Relaxed structures: In2Ga3BAs6

In In2Ga3BAs6, every As atom was replaced by P or Sb. Each began in the structure of In2Ga3BAs6, and the atoms and the lattice relaxed within its symmetry.

In2Ga3BAs6 (Pmm2), relaxed in PBEsol:
{"group": "Pmm2", "cell": {"a": 3.965, "b": 3.966, "c": 17.307}, "sites": [["As", "1a", 0, 0, 0.3519], ["As", "1a", 0, 0, 0.6411], ["As", "1a", 0, 0, 0.9967], ["As", "1d", 0.5, 0.5, 0.1878], ["As", "1d", 0.5, 0.5, 0.5169], ["As", "1d", 0.5, 0.5, 0.8055], ["B", "1b", 0, 0.5, 0.579], ["Ga", "1b", 0, 0.5, 0.2694], ["Ga", "1c", 0.5, 0, 0.434], ["Ga", "1c", 0.5, 0, 0.7242], ["In", "1b", 0, 0.5, 0.9015], ["In", "1c", 0.5, 0, 0.0918]]}

In2Ga3BP6 (Pmm2), relaxed in PBEsol:
{"group": "Pmm2", "cell": {"a": 3.803, "b": 3.804, "c": 16.688}, "sites": [["B", "1c", 0.5, 0, 0.4212], ["Ga", "1b", 0, 0.5, 0.2772], ["Ga", "1b", 0, 0.5, 0.5651], ["Ga", "1c", 0.5, 0, 0.7295], ["In", "1b", 0, 0.5, 0.9076], ["In", "1c", 0.5, 0, 0.0993], ["P", "1a", 0, 0, 0.0035], ["P", "1a", 0, 0, 0.3603], ["P", "1a", 0, 0, 0.6471], ["P", "1d", 0.5, 0.5, 0.1961], ["P", "1d", 0.5, 0.5, 0.4822], ["P", "1d", 0.5, 0.5, 0.8108]]}

In2Ga3BSb6 (Pmm2), relaxed in r2SCAN:
{"group": "Pmm2", "cell": {"a": 4.308, "b": 4.308, "c": 18.677}, "sites": [["B", "1b", 0, 0.5, 0.5795], ["Ga", "1b", 0, 0.5, 0.2677], ["Ga", "1c", 0.5, 0, 0.4326], ["Ga", "1c", 0.5, 0, 0.7265], ["In", "1b", 0, 0.5, 0.9029], ["In", "1c", 0.5, 0, 0.091], ["Sb", "1a", 0, 0, 0.3503], ["Sb", "1a", 0, 0, 0.6438], ["Sb", "1a", 0, 0, 0.9969], ["Sb", "1d", 0.5, 0.5, 0.1857], ["Sb", "1d", 0.5, 0.5, 0.5151], ["Sb", "1d", 0.5, 0.5, 0.8082]]}

In2Ga3BSb6 (Pmm2), relaxed in PBEsol:
{"group": "Pmm2", "cell": {"a": 4.285, "b": 4.286, "c": 18.579}, "sites": [["B", "1b", 0, 0.5, 0.5795], ["Ga", "1b", 0, 0.5, 0.2682], ["Ga", "1c", 0.5, 0, 0.4337], ["Ga", "1c", 0.5, 0, 0.7254], ["In", "1b", 0, 0.5, 0.9024], ["In", "1c", 0.5, 0, 0.0909], ["Sb", "1a", 0, 0, 0.3512], ["Sb", "1a", 0, 0, 0.6423], ["Sb", "1a", 0, 0, 0.9966], ["Sb", "1d", 0.5, 0.5, 0.1858], ["Sb", "1d", 0.5, 0.5, 0.5166], ["Sb", "1d", 0.5, 0.5, 0.8074]]}

In2Ga3BP6 (Pmm2), held on the lattice of In2Ga3BAs6, relaxed in r2SCAN:
{"group": "Pmm2", "cell": {"a": 3.978, "b": 3.978, "c": 17.36}, "sites": [["B", "1c", 0.5, 0, 0.4211], ["Ga", "1b", 0, 0.5, 0.2751], ["Ga", "1b", 0, 0.5, 0.5669], ["Ga", "1c", 0.5, 0, 0.7308], ["In", "1b", 0, 0.5, 0.908], ["In", "1c", 0.5, 0, 0.0981], ["P", "1a", 0, 0, 0.0031], ["P", "1a", 0, 0, 0.3575], ["P", "1a", 0, 0, 0.6486], ["P", "1d", 0.5, 0.5, 0.1942], ["P", "1d", 0.5, 0.5, 0.4847], ["P", "1d", 0.5, 0.5, 0.8119]]}

In2Ga3BP6 (Pmm2), held on the lattice of In2Ga3BAs6, relaxed in PBEsol:
{"group": "Pmm2", "cell": {"a": 3.965, "b": 3.966, "c": 17.307}, "sites": [["B", "1b", 0, 0.5, 0.579], ["Ga", "1b", 0, 0.5, 0.2694], ["Ga", "1c", 0.5, 0, 0.4339], ["Ga", "1c", 0.5, 0, 0.7243], ["In", "1b", 0, 0.5, 0.9016], ["In", "1c", 0.5, 0, 0.0919], ["P", "1a", 0, 0, 0.3519], ["P", "1a", 0, 0, 0.6414], ["P", "1a", 0, 0, 0.9967], ["P", "1d", 0.5, 0.5, 0.188], ["P", "1d", 0.5, 0.5, 0.5166], ["P", "1d", 0.5, 0.5, 0.8055]]}
